Crystal record: LaMg3Si2 (P6/mmm)

This crystal was modelled from LaAg3Si2 (P6/mmm; itself made from LaRu3Si2 by substitution) by replacing Ag by Mg.

The geometry is from PBEsol (Quantum ESPRESSO, 50 Ry cutoff) under symmetry constraints. Values from the machine-learned potential PET-OMAD-S follow a separate relaxation.

Computing times, on virtual CPUs of a shared server
Method | k-points | One run
PBEsol (Quantum ESPRESSO) | 7×7×9 | 2.1 min on 4 CPUs
PET-OMAD-S | n/a | under 1 s on 1 CPU
One run is the wall time to compute the 6-atom cell from scratch, at fixed geometry with those k-points, plus any analysis of its bands, orbitals and charges, which differs between methods.

A machine-learned potential finds that this structure, once disturbed, distorts and gains at least 51 meV per atom. The density of states is a broadened average over interpolated bands, and can be 20% or more from the value at the Fermi level itself.

The crystal is hexagonal (P6/mmm). Its primitive cell in extended XYZ format, in Å:
6
Lattice="5.9012 0 0 -2.9506 5.1106 0 0 0 4.2571" pbc="T T T"
Si 0 3.407 0
Si 2.951 1.704 0
Mg -1.475 2.555 2.129
Mg 1.475 2.555 2.129
Mg 2.951 0 2.129
La 0 0 0

Property | Method and value
Formation energy (eV/atom) | PBEsol gives −0.209, PET-OMAD-S gives −0.183
Volume per atom (Å³) | PBEsol gives 21.40, PET-OMAD-S gives 21.47
Bulk modulus (GPa) | PET-OMAD-S gives 55
Density of states at E_F (states/eV per atom) | PBEsol gives 0.49

It has no band gap in PBEsol, and the states at the Fermi level are mainly Si p and La d.

At 0 K, PET-OMAD-S finds it unstable, with imaginary vibration in a supercell of 48 atoms (down to 151i cm⁻¹).